Relaxed structures: Ga2AlPSb2

A uniaxial stress strained Ga2AlPSb2 along [1-100]. Positive strain is tensile. Indices refer to the conventional cell of the ordered crystal (P3m1). The atoms and the rest of the lattice relaxed, so that the only stress is the imposed one.

Ga2AlPSb2 (P3m1), -1.5% uniaxial strain along [1-100], relaxed in r2SCAN:
{"group": "Cm", "cell": {"a": 7.152, "b": 4.212, "c": 10.328, "beta": 90.33}, "sites": [["Al", "2a", 0.0012, 0, 0.9986], ["Ga", "2a", 0.1664, 0.5, 0.3514], ["Ga", "2a", 0.3345, 0, 0.6465], ["P", "2a", 0.3326, 0, 0.4181], ["Sb", "2a", 0.166, 0.5, 0.0944], ["Sb", "2a", 0.4993, 0.5, 0.7409]]}

Ga2AlPSb2 (P3m1), -1.5% uniaxial strain along [1-100], relaxed in PBEsol:
{"group": "Cm", "cell": {"a": 7.124, "b": 4.197, "c": 10.304, "beta": 90.34}, "sites": [["Al", "2a", 0.0014, 0, 0.9984], ["Ga", "2a", 0.1665, 0.5, 0.3522], ["Ga", "2a", 0.3345, 0, 0.6458], ["P", "2a", 0.3325, 0, 0.4175], ["Sb", "2a", 0.166, 0.5, 0.0952], ["Sb", "2a", 0.4991, 0.5, 0.7408]]}

Ga2AlPSb2 (P3m1), -0.75% uniaxial strain along [1-100], relaxed in r2SCAN:
{"group": "Cm", "cell": {"a": 7.206, "b": 4.202, "c": 10.316, "beta": 90.16}, "sites": [["Al", "2a", 0.0006, 0, 0.9988], ["Ga", "2a", 0.1665, 0.5, 0.3515], ["Ga", "2a", 0.3339, 0, 0.6468], ["P", "2a", 0.333, 0, 0.4181], ["Sb", "2a", 0.1663, 0.5, 0.0941], ["Sb", "2a", 0.4996, 0.5, 0.7408]]}

Ga2AlPSb2 (P3m1), -0.75% uniaxial strain along [1-100], relaxed in PBEsol:
{"group": "Cm", "cell": {"a": 7.178, "b": 4.186, "c": 10.292, "beta": 90.16}, "sites": [["Al", "2a", 0.0007, 0, 0.9986], ["Ga", "2a", 0.1666, 0.5, 0.3523], ["Ga", "2a", 0.3339, 0, 0.6461], ["P", "2a", 0.3329, 0, 0.4174], ["Sb", "2a", 0.1663, 0.5, 0.0949], ["Sb", "2a", 0.4995, 0.5, 0.7407]]}

Ga2AlPSb2 (P3m1), +0.75% uniaxial strain along [1-100], relaxed in r2SCAN:
{"group": "Cm", "cell": {"a": 7.315, "b": 4.183, "c": 10.291, "beta": 90.15}, "sites": [["Al", "2a", 0.0006, 0, 0.9993], ["Ga", "2a", 0.1672, 0.5, 0.6472], ["Ga", "2a", 0.3331, 0, 0.3516], ["P", "2a", 0.1664, 0.5, 0.418], ["Sb", "2a", 0.333, 0, 0.0935], ["Sb", "2a", 0.4997, 0.5, 0.7405]]}

Ga2AlPSb2 (P3m1), +0.75% uniaxial strain along [1-100], relaxed in PBEsol:
{"group": "Cm", "cell": {"a": 7.287, "b": 4.165, "c": 10.266, "beta": 90.16}, "sites": [["Al", "2a", 0.0007, 0, 0.999], ["Ga", "2a", 0.1672, 0.5, 0.6466], ["Ga", "2a", 0.3332, 0, 0.3524], ["P", "2a", 0.1663, 0.5, 0.4173], ["Sb", "2a", 0.3331, 0, 0.0944], ["Sb", "2a", 0.4995, 0.5, 0.7404]]}

Ga2AlPSb2 (P3m1), +1.5% uniaxial strain along [1-100], relaxed in r2SCAN:
{"group": "Cm", "cell": {"a": 7.37, "b": 4.174, "c": 10.278, "beta": 90.29}, "sites": [["Al", "2a", 0.0012, 0, 0.9995], ["Ga", "2a", 0.1678, 0.5, 0.6475], ["Ga", "2a", 0.3329, 0, 0.3517], ["P", "2a", 0.1661, 0.5, 0.4179], ["Sb", "2a", 0.3328, 0, 0.0932], ["Sb", "2a", 0.4994, 0.5, 0.7403]]}

Ga2AlPSb2 (P3m1), +1.5% uniaxial strain along [1-100], relaxed in PBEsol:
{"group": "Cm", "cell": {"a": 7.341, "b": 4.156, "c": 10.252, "beta": 90.31}, "sites": [["Al", "2a", 0.0014, 0, 0.9993], ["Ga", "2a", 0.1677, 0.5, 0.6468], ["Ga", "2a", 0.333, 0, 0.3525], ["P", "2a", 0.1659, 0.5, 0.4172], ["Sb", "2a", 0.3328, 0, 0.094], ["Sb", "2a", 0.4991, 0.5, 0.7402]]}

Ga2AlPSb2 (P3m1), +1.5% uniaxial strain along [1-100], other dimensions held, relaxed in r2SCAN:
{"group": "Cm", "cell": {"a": 7.37, "b": 4.192, "c": 10.304, "beta": 90.0}, "sites": [["Al", "2a", 0.0012, 0, 0.9995], ["Ga", "2a", 0.1674, 0.5, 0.6475], ["Ga", "2a", 0.3332, 0, 0.3516], ["P", "2a", 0.1664, 0.5, 0.418], ["Sb", "2a", 0.3328, 0, 0.0931], ["Sb", "2a", 0.4991, 0.5, 0.7403]]}

Ga2AlPSb2 (P3m1), +1.5% uniaxial strain along [1-100], other dimensions held, relaxed in PBEsol:
{"group": "Cm", "cell": {"a": 7.341, "b": 4.176, "c": 10.279, "beta": 90.0}, "sites": [["Al", "2a", 0.0014, 0, 0.9993], ["Ga", "2a", 0.1673, 0.5, 0.6469], ["Ga", "2a", 0.3333, 0, 0.3524], ["P", "2a", 0.1663, 0.5, 0.4174], ["Sb", "2a", 0.3329, 0, 0.0939], ["Sb", "2a", 0.4988, 0.5, 0.7402]]}
